Relaxed structures: NiBiF5

In NiBiF5, one Ni atom in 4 was replaced by Al or Fe. All runs used one cell of 28 atoms, in which the atoms and the lattice relaxed.

NiBiF5 (C2/c), spin-polarized, not the ground state, relaxed in PBEsol:
{"group": "C2/c", "cell": {"a": 9.122, "b": 6.622, "c": 7.703, "beta": 114.93}, "sites": [["Bi", "4e", 0, 0.4436, 0.75], ["F", "4e", 0, 0.0897, 0.75], ["F", "8f", 0.0082, 0.3022, 0.4661], ["F", "8f", 0.2349, 0.0182, 0.1202], ["Ni", "4a", 0, 0, 0]]}

NiBiF5 (C2/c), spin-polarized, not the ground state, relaxed in HISS:
{"group": "C2/c", "cell": {"a": 9.148, "b": 6.649, "c": 7.717, "beta": 114.98}, "sites": [["Bi", "4e", 0, 0.4465, 0.25], ["F", "4e", 0, 0.0899, 0.25], ["F", "8f", 0.0053, 0.3047, 0.9616], ["F", "8f", 0.236, 0.0137, 0.6203], ["Ni", "4a", 0, 0, 0]]}

Al substituting for Ni in NiBiF5 (C2/c), 1 in 4, spin-polarized, not the ground state, relaxed in PBEsol:
{"group": "P-1", "cell": {"a": 6.585, "b": 7.884, "c": 9.097, "alpha": 98.97, "beta": 90.07, "gamma": 114.1}, "sites": [["Al", "1a", 0, 0, 0], ["Bi", "2i", 0.1817, 0.2467, 0.6249], ["Bi", "2i", 0.318, 0.7438, 0.8735], ["F", "2i", 0.0288, 0.2199, 0.1179], ["F", "2i", 0.0444, 0.4879, 0.7324], ["F", "2i", 0.0665, 0.1168, 0.842], ["F", "2i", 0.1809, 0.9771, 0.4753], ["F", "2i", 0.2105, 0.3689, 0.4271], ["F", "2i", 0.2856, 0.5963, 0.0655], ["F", "2i", 0.2988, 0.0482, 0.032], ["F", "2i", 0.4125, 0.877, 0.6758], ["F", "2i", 0.4564, 0.5395, 0.77], ["F", "2i", 0.4732, 0.745, 0.3721], ["Ni", "1f", 0.5, 0, 0.5], ["Ni", "2i", 0.2525, 0.4898, 0.2483]]}

Fe substituting for Ni in NiBiF5 (C2/c), 1 in 4, spin-polarized, not the ground state, relaxed in PBEsol:
{"group": "P-1", "cell": {"a": 6.668, "b": 7.869, "c": 9.146, "alpha": 99.5, "beta": 90.22, "gamma": 115.04}, "sites": [["Bi", "2i", 0.1829, 0.2507, 0.6217], ["Bi", "2i", 0.3197, 0.7467, 0.8731], ["F", "2i", 0.0325, 0.2519, 0.1252], ["F", "2i", 0.036, 0.4635, 0.7237], ["F", "2i", 0.0751, 0.1182, 0.8275], ["F", "2i", 0.1791, 0.966, 0.4741], ["F", "2i", 0.2083, 0.3783, 0.4244], ["F", "2i", 0.2935, 0.6213, 0.075], ["F", "2i", 0.3243, 0.0342, 0.025], ["F", "2i", 0.4212, 0.8806, 0.6752], ["F", "2i", 0.4641, 0.5337, 0.7738], ["F", "2i", 0.4683, 0.7501, 0.3773], ["Fe", "1a", 0, 0, 0], ["Ni", "1f", 0.5, 0, 0.5], ["Ni", "2i", 0.25, 0.502, 0.2502]]}

Fe substituting for Ni in NiBiF5 (C2/c), 1 in 4, spin-polarized, not the ground state, relaxed in HSE06:
{"group": "P-1", "cell": {"a": 6.721, "b": 7.891, "c": 9.189, "alpha": 80.21, "beta": 89.59, "gamma": 65.23}, "sites": [["Bi", "2i", 0.0714, 0.7488, 0.6232], ["Bi", "2i", 0.4249, 0.2515, 0.8743], ["F", "2i", 0.0477, 0.8773, 0.8258], ["F", "2i", 0.0656, 0.4664, 0.7725], ["F", "2i", 0.179, 0.6172, 0.4277], ["F", "2i", 0.2149, 0.9611, 0.5262], ["F", "2i", 0.2317, 0.7416, 0.1303], ["F", "2i", 0.2858, 0.2488, 0.3785], ["F", "2i", 0.2983, 0.0302, 0.9798], ["F", "2i", 0.3316, 0.3747, 0.077], ["F", "2i", 0.4197, 0.5449, 0.7213], ["F", "2i", 0.4581, 0.1168, 0.6776], ["Fe", "1a", 0, 0, 0], ["Ni", "1f", 0.5, 0, 0.5], ["Ni", "2i", 0.2575, 0.4943, 0.2528]]}

Fe substituting for Ni in NiBiF5 (C2/c), 1 in 4, spin-polarized, not the ground state, relaxed in HISS:
{"group": "P-1", "cell": {"a": 6.7, "b": 7.864, "c": 9.163, "alpha": 80.18, "beta": 89.61, "gamma": 65.16}, "sites": [["Bi", "2i", 0.0718, 0.7488, 0.6229], ["Bi", "2i", 0.4246, 0.2514, 0.8743], ["F", "2i", 0.05, 0.8776, 0.8247], ["F", "2i", 0.0667, 0.4646, 0.7721], ["F", "2i", 0.1819, 0.6178, 0.4274], ["F", "2i", 0.2156, 0.9592, 0.5261], ["F", "2i", 0.2308, 0.7411, 0.1296], ["F", "2i", 0.287, 0.2495, 0.3797], ["F", "2i", 0.2977, 0.032, 0.9803], ["F", "2i", 0.3301, 0.3737, 0.0776], ["F", "2i", 0.4185, 0.5463, 0.7214], ["F", "2i", 0.458, 0.1147, 0.6786], ["Fe", "1a", 0, 0, 0], ["Ni", "1f", 0.5, 0, 0.5], ["Ni", "2i", 0.2577, 0.4942, 0.253]]}
